Computed properties of K2Na2Zn3CdBi2Sb2 (Cm)

This crystal was modelled from KNaCd2Sb2 (P-3m1) by making a 1 + 1 superlattice of Sb and Bi (0001) planes (on the ordered crystal's own axes), then replacing 75% of the Cd by Zn in an ordered pattern.

How was it computed?
Structure relaxed by r2SCAN in the program VASP. Relaxed separately: PBEsol (VASP) and the machine-learned potential PET-OMat-S.

Computing times, on virtual CPUs of a shared Intel Xeon server
Method | k-points | One run
r2SCAN (VASP) | 7×7×7 | 10 min on 16 CPUs
PBEsol (VASP) | 7×7×7 | 3.1 min on 12 CPUs
PET-OMat-S | n/a | under 1 s on 1 CPU
One run is the wall time to compute the 12-atom cell from scratch, at fixed geometry with those k-points, plus any analysis of its bands, orbitals and charges, which differs between methods.

Where are the atoms?
Monoclinic, Cm (No. 8), with a = 20.527 Å, b = 4.623 Å, c = 8.067 Å, β = 112.7°
Na 2a (0.2510, 0, 0.215), 2a (0.7560, 0, 0.788)
K 2a (0.0021, 0, 0.002), 2a (0.4998, 0, 0.502)
Zn 2a (0.6429, 0, 0.974), 2a (0.1501, 0, 0.484), 2a (0.3555, 0, 0.019)
Cd 2a (0.8177, 0, 0.492)
Bi 2a (0.8712, 0, 0.206), 2a (0.3719, 0, 0.709)
Sb 2a (0.1344, 0, 0.799), 2a (0.6474, 0, 0.313)

What is known of its stability?
At 0 K, PET-OMat-S finds no imaginary vibration in a supercell of 48 atoms. Its r2SCAN energy of mixing from KNaCd2BiSb and KNaZn2BiSb in the P3m1 structure is +11 meV/atom.

What does the calculation predict?
Method | Formation energy (eV/atom) | Volume per atom (Å³) | Bulk modulus (GPa)
r2SCAN | −0.388 | 29.43 | n/a
PBEsol | −0.260 | 28.74 | n/a
PET-OMat-S | −0.272 | 30.84 | 22

It has no band gap in r2SCAN.